Tetragonal V3Ni2 from first principles

The starting structure is a calculated one from the Alexandria database (agm003287800).

How was it computed?
Structure relaxed by r2SCAN in our DFT code. Relaxed separately: the hybrid HSE06 (our DFT code), the machine-learned potential PET-OMat-S and BLYP (VASP).

Computing times, on virtual CPUs of a shared AMD EPYC server
Method | k-points | One run
r2SCAN (our DFT code) | 15×15×15 | 78 s on 1 CPU
BLYP (VASP) | 15×15×15 | not given
r2SCAN+rVV10 (our DFT code) | 15×15×15 | 42 s on 1 CPU
HSE06 (our DFT code) | 12×12×12 | 30 s on 12 CPUs
PET-OMat-S | n/a | under 1 s on 1 CPU
One run is the wall time to compute the 5-atom cell from scratch, at fixed geometry with those k-points, plus any analysis of its bands, orbitals and charges, which differs between methods.

The properties listed below are for a state with no moment on Ni. HSE06 tends to make a metal's bands too wide and its moments too large, so a GGA is often nearer to measurement. The density of states is a broadened average over interpolated bands, and can be 20% or more from the value at the Fermi level itself. The k-mesh alone can make changes of about 3% in the density of states, so its trend here is hardly resolved.

Where are the atoms?
The crystal is tetragonal (I4/mmm). Its primitive cell in POSCAR format:
V3Ni2
1.0
0 0 -2.5008
0 -2.5008 0
-9.533 1.2504 -1.2504
V Ni
3 2
Direct
0 0 0
0.1948 0.8052 0.6104
0.8052 0.1948 0.3896
0.4037 0.5963 0.1925
0.5963 0.4037 0.8075

What does the calculation predict?
Method | Formation energy (eV/atom) | Volume per atom (Å³) | Density of states at E_F (states/eV per atom) | Highest phonon at Γ (cm⁻¹)
r2SCAN | −0.156 | 11.92 | 0.87 | 315
HSE06 | −0.107 | 11.80 | 0.63 | n/a
PET-OMat-S | −0.155 | 12.19 | n/a | 299
BLYP | −0.160 | 12.71 | 1.02 | n/a

It has no band gap in r2SCAN, and the states at the Fermi level are mainly V d and Ni d. It has none in HSE06 either.

What is known of its stability?
At 0 K, r2SCAN finds no imaginary vibration at the zone centre, though PBEsol in our DFT code finds almost no stiffness against one strain.